Relaxed structures: AgIn

A uniaxial stress strained AgIn along [0001]. Positive strain is tensile. The atoms and the rest of the lattice relaxed, so that the only stress is the imposed one.

AgIn (P3m1), relaxed in r2SCAN (VASP):
{"group": "P3m1", "cell": {"a": 3.216, "c": 9.439}, "sites": [["Ag", "1a", 0, 0, 0.0108], ["Ag", "1b", "1/3", "2/3", 0.2394], ["In", "1a", 0, 0, 0.4838], ["In", "1c", "2/3", "1/3", 0.766]]}

AgIn (P3m1), relaxed in SCAN (VASP):
{"group": "P3m1", "cell": {"a": 3.193, "c": 9.412}, "sites": [["Ag", "1a", 0, 0, 0.012], ["Ag", "1b", "1/3", "2/3", 0.2381], ["In", "1a", 0, 0, 0.4826], ["In", "1c", "2/3", "1/3", 0.7673]]}

AgIn (P3m1), -0.8% uniaxial strain along [0001], relaxed in r2SCAN (VASP):
{"group": "P3m1", "cell": {"a": 3.226, "c": 9.364}, "sites": [["Ag", "1a", 0, 0, 0.0106], ["Ag", "1b", "1/3", "2/3", 0.2395], ["In", "1a", 0, 0, 0.4837], ["In", "1c", "2/3", "1/3", 0.7662]]}

AgIn (P3m1), -0.8% uniaxial strain along [0001], relaxed in PBEsol (GPAW):
{"group": "P3m1", "cell": {"a": 3.181, "c": 9.234}, "sites": [["Ag", "1a", 0, 0, 0.0098], ["Ag", "1b", "1/3", "2/3", 0.2402], ["In", "1a", 0, 0, 0.4836], ["In", "1c", "2/3", "1/3", 0.7665]]}

AgIn (P3m1), -0.8% uniaxial strain along [0001], relaxed in SCAN (VASP):
{"group": "P3m1", "cell": {"a": 3.201, "c": 9.335}, "sites": [["Ag", "1a", 0, 0, 0.0115], ["Ag", "1b", "1/3", "2/3", 0.2385], ["In", "1a", 0, 0, 0.4834], ["In", "1c", "2/3", "1/3", 0.7666]]}

AgIn (P3m1), +0.8% uniaxial strain along [0001], relaxed in r2SCAN (VASP):
{"group": "P3m1", "cell": {"a": 3.206, "c": 9.515}, "sites": [["Ag", "1a", 0, 0, 0.011], ["Ag", "1b", "1/3", "2/3", 0.2392], ["In", "1a", 0, 0, 0.4838], ["In", "1c", "2/3", "1/3", 0.766]]}

AgIn (P3m1), +0.8% uniaxial strain along [0001], relaxed in PBEsol (GPAW):
{"group": "P3m1", "cell": {"a": 3.161, "c": 9.383}, "sites": [["Ag", "1a", 0, 0, 0.0102], ["Ag", "1b", "1/3", "2/3", 0.2399], ["In", "1a", 0, 0, 0.4834], ["In", "1c", "2/3", "1/3", 0.7665]]}

AgIn (P3m1), +0.8% uniaxial strain along [0001], relaxed in SCAN (VASP):
{"group": "P3m1", "cell": {"a": 3.183, "c": 9.485}, "sites": [["Ag", "1a", 0, 0, 0.0121], ["Ag", "1b", "1/3", "2/3", 0.238], ["In", "1a", 0, 0, 0.4823], ["In", "1c", "2/3", "1/3", 0.7675]]}

AgIn (P3m1), +1.6% uniaxial strain along [0001], relaxed in r2SCAN (VASP):
{"group": "P3m1", "cell": {"a": 3.194, "c": 9.591}, "sites": [["Ag", "1a", 0, 0, 0.0114], ["Ag", "1b", "1/3", "2/3", 0.2389], ["In", "1a", 0, 0, 0.4832], ["In", "1c", "2/3", "1/3", 0.7665]]}

AgIn (P3m1), +1.6% uniaxial strain along [0001], relaxed in PBEsol (GPAW):
{"group": "P3m1", "cell": {"a": 3.149, "c": 9.457}, "sites": [["Ag", "1a", 0, 0, 0.0106], ["Ag", "1b", "1/3", "2/3", 0.2395], ["In", "1a", 0, 0, 0.4827], ["In", "1c", "2/3", "1/3", 0.7672]]}

AgIn (P3m1), +1.6% uniaxial strain along [0001], relaxed in SCAN (VASP):
{"group": "P3m1", "cell": {"a": 3.171, "c": 9.561}, "sites": [["Ag", "1a", 0, 0, 0.0122], ["Ag", "1b", "1/3", "2/3", 0.2378], ["In", "1a", 0, 0, 0.482], ["In", "1c", "2/3", "1/3", 0.768]]}

AgIn (P3m1), +1.6% uniaxial strain along [0001], other dimensions held, relaxed in r2SCAN (VASP):
{"group": "P3m1", "cell": {"a": 3.216, "c": 9.591}, "sites": [["Ag", "1a", 0, 0, 0.0116], ["Ag", "1b", "1/3", "2/3", 0.2387], ["In", "1a", 0, 0, 0.4831], ["In", "1c", "2/3", "1/3", 0.7666]]}

AgIn (P3m1), +1.6% uniaxial strain along [0001], other dimensions held, relaxed in PBEsol (GPAW):
{"group": "P3m1", "cell": {"a": 3.171, "c": 9.457}, "sites": [["Ag", "1a", 0, 0, 0.0108], ["Ag", "1b", "1/3", "2/3", 0.2393], ["In", "1a", 0, 0, 0.4827], ["In", "1c", "2/3", "1/3", 0.7673]]}

AgIn (P3m1), +1.6% uniaxial strain along [0001], other dimensions held, relaxed in SCAN (VASP):
{"group": "P3m1", "cell": {"a": 3.193, "c": 9.561}, "sites": [["Ag", "1a", 0, 0, 0.0122], ["Ag", "1b", "1/3", "2/3", 0.2379], ["In", "1a", 0, 0, 0.482], ["In", "1c", "2/3", "1/3", 0.768]]}
